Relaxed structures: BaNiF4

In BaNiF4, a fraction x of the Ni atoms was replaced by Fe. Every composition used one cell of 12 atoms with 2 of these sites, and the atoms and the lattice relaxed.

BaNiF4 (Cmc21), spin-polarized, relaxed in PBE (CP2K):
{"group": "Cmc2_1", "cell": {"a": 4.248, "b": 14.75, "c": 5.915}, "sites": [["Ba", "4a", 0, 0.3548, 0.0401], ["F", "4a", 0, 0.0276, 0.6818], ["F", "4a", 0, 0.1654, 0.2699], ["F", "4a", 0, 0.197, 0.8056], ["F", "4a", 0, 0.4223, 0.4921], ["Ni", "4a", 0, 0.0869, 0.0009]]}

Ba2FeNiF8 (Cm), spin-polarized, relaxed in PBE (SIESTA):
{"group": "Cm", "cell": {"a": 14.758, "b": 4.291, "c": 5.845, "beta": 90.26}, "sites": [["Ba", "2a", 0.1465, 0.5, 0.0432], ["Ba", "2a", 0.3529, 0, 0.5408], ["F", "2a", 0.0301, 0, 0.1683], ["F", "2a", 0.0788, 0.5, 0.4886], ["F", "2a", 0.1686, 0, 0.7784], ["F", "2a", 0.2002, 0, 0.3005], ["F", "2a", 0.3016, 0.5, 0.8057], ["F", "2a", 0.3303, 0.5, 0.2771], ["F", "2a", 0.4195, 0, 0.0001], ["F", "2a", 0.4699, 0.5, 0.6722], ["Fe", "2a", 0.4126, 0.5, 0.0047], ["Ni", "2a", 0.0892, 0, 0.5009]]}
